Relaxed structures: Mn6InGaN2

Biaxial strain was applied to Mn6InGaN2 in the (001) plane. Positive strain is tensile. The atoms and the rest of the lattice relaxed, so that the only stress is the imposed one.

Mn6InGaN2 (P4/mmm), -1.5% biaxial strain in the (001) plane, spin-polarized, relaxed in PBEsol (VASP):
{"group": "P4/mmm", "cell": {"a": 3.715, "c": 7.714}, "sites": [["Ga", "1a", 0, 0, 0], ["In", "1b", 0, 0, 0.5], ["Mn", "1c", 0.5, 0.5, 0], ["Mn", "1d", 0.5, 0.5, 0.5], ["Mn", "4i", 0, 0.5, 0.2322], ["N", "2h", 0.5, 0.5, 0.2479]]}

Mn6InGaN2 (P4/mmm), -3% biaxial strain in the (001) plane, spin-polarized, relaxed in PBEsol (VASP):
{"group": "P4/mmm", "cell": {"a": 3.658, "c": 7.811}, "sites": [["Ga", "1a", 0, 0, 0], ["In", "1b", 0, 0, 0.5], ["Mn", "1c", 0.5, 0.5, 0], ["Mn", "1d", 0.5, 0.5, 0.5], ["Mn", "4i", 0, 0.5, 0.2314], ["N", "2h", 0.5, 0.5, 0.2477]]}

Mn6InGaN2 (P4/mmm), -4.5% biaxial strain in the (001) plane, spin-polarized, relaxed in PBEsol (VASP):
{"group": "P4/mmm", "cell": {"a": 3.602, "c": 7.91}, "sites": [["Ga", "1a", 0, 0, 0], ["In", "1b", 0, 0, 0.5], ["Mn", "1c", 0.5, 0.5, 0], ["Mn", "1d", 0.5, 0.5, 0.5], ["Mn", "4i", 0, 0.5, 0.2303], ["N", "2h", 0.5, 0.5, 0.2482]]}

Mn6InGaN2 (P4/mmm), -4.5% biaxial strain in the (001) plane, other dimensions held, spin-polarized, relaxed in PBEsol (VASP):
{"group": "P4/mmm", "cell": {"a": 3.602, "c": 7.614}, "sites": [["Ga", "1a", 0, 0, 0], ["In", "1b", 0, 0, 0.5], ["Mn", "1c", 0.5, 0.5, 0], ["Mn", "1d", 0.5, 0.5, 0.5], ["Mn", "4i", 0, 0.5, 0.2354], ["N", "2h", 0.5, 0.5, 0.2495]]}
